Relaxed structures: Sc2SbTe

In Sc2SbTe, every Te atom was replaced by S or Se. Each began in the structure of Sc2SbTe, and the atoms and the lattice relaxed within its symmetry.

Sc2SbTe (R3m), relaxed in mBEEF (VASP):
{"group": "R3m", "cell": {"a": 4.086, "c": 21.287}, "sites": [["Sb", "3a", 0, 0, 0.5865], ["Sc", "3a", 0, 0, 0.1774], ["Sc", "3a", 0, 0, 0.9995], ["Te", "3a", 0, 0, 0.7565]]}

Sc2SbTe (R3m), relaxed in LDA (CP2K):
{"group": "R3m", "cell": {"a": 3.993, "c": 20.924}, "sites": [["Sb", "3a", 0, 0, 0.4137], ["Sc", "3a", 0, 0, 0.8231], ["Sc", "3a", 0, 0, 0.9998], ["Te", "3a", 0, 0, 0.2435]]}

Sc2SbS (R3m), relaxed in PBEsol (our DFT code):
{"group": "R3m", "cell": {"a": 3.763, "c": 20.619}, "sites": [["S", "3a", 0, 0, 0.2434], ["Sb", "3a", 0, 0, 0.4129], ["Sc", "3a", 0, 0, 0.8339], ["Sc", "3a", 0, 0, 0.9899]]}

Sc2SbS (R3m), relaxed in mBEEF (VASP):
{"group": "R3m", "cell": {"a": 3.82, "c": 20.845}, "sites": [["S", "3a", 0, 0, 0.2432], ["Sb", "3a", 0, 0, 0.4129], ["Sc", "3a", 0, 0, 0.8325], ["Sc", "3a", 0, 0, 0.9916]]}

Sc2SbS (R3m), relaxed in LDA (CP2K):
{"group": "R3m", "cell": {"a": 3.725, "c": 20.408}, "sites": [["S", "3a", 0, 0, 0.2433], ["Sb", "3a", 0, 0, 0.413], ["Sc", "3a", 0, 0, 0.8341], ["Sc", "3a", 0, 0, 0.9897]]}

Sc2SbSe (R3m), relaxed in PBEsol (our DFT code):
{"group": "R3m", "cell": {"a": 3.867, "c": 20.79}, "sites": [["Sb", "3a", 0, 0, 0.4131], ["Sc", "3a", 0, 0, 0.8296], ["Sc", "3a", 0, 0, 0.994], ["Se", "3a", 0, 0, 0.2433]]}

Sc2SbSe (R3m), relaxed in mBEEF (VASP):
{"group": "R3m", "cell": {"a": 3.912, "c": 21.08}, "sites": [["Sb", "3a", 0, 0, 0.413], ["Sc", "3a", 0, 0, 0.8288], ["Sc", "3a", 0, 0, 0.9953], ["Se", "3a", 0, 0, 0.243]]}

Sc2SbSe (R3m), relaxed in LDA (CP2K):
{"group": "R3m", "cell": {"a": 3.834, "c": 20.559}, "sites": [["Sb", "3a", 0, 0, 0.4132], ["Sc", "3a", 0, 0, 0.8297], ["Sc", "3a", 0, 0, 0.9939], ["Se", "3a", 0, 0, 0.2433]]}

Sc2SbSe (R3m), held on the lattice of Sc2SbTe, relaxed in r2SCAN (our DFT code):
{"group": "R3m", "cell": {"a": 4.087, "c": 21.378}, "sites": [["Sb", "3a", 0, 0, 0.4135], ["Sc", "3a", 0, 0, 0.8278], ["Sc", "3a", 0, 0, 0.9965], ["Se", "3a", 0, 0, 0.2423]]}

Sc2SbSe (R3m), held on the lattice of Sc2SbTe, relaxed in PBEsol (our DFT code):
{"group": "R3m", "cell": {"a": 4.025, "c": 21.144}, "sites": [["Sb", "3a", 0, 0, 0.4134], ["Sc", "3a", 0, 0, 0.8286], ["Sc", "3a", 0, 0, 0.9953], ["Se", "3a", 0, 0, 0.2429]]}

Sc2SbSe (R3m), held on the lattice of Sc2SbTe, relaxed in mBEEF (VASP):
{"group": "R3m", "cell": {"a": 4.086, "c": 21.29}, "sites": [["Sb", "3a", 0, 0, 0.4134], ["Sc", "3a", 0, 0, 0.8276], ["Sc", "3a", 0, 0, 0.9967], ["Se", "3a", 0, 0, 0.2424]]}

Sc2SbSe (R3m), held on the lattice of Sc2SbTe, relaxed in LDA (CP2K):
{"group": "R3m", "cell": {"a": 3.993, "c": 20.925}, "sites": [["Sb", "3a", 0, 0, 0.4135], ["Sc", "3a", 0, 0, 0.8287], ["Sc", "3a", 0, 0, 0.9951], ["Se", "3a", 0, 0, 0.2428]]}
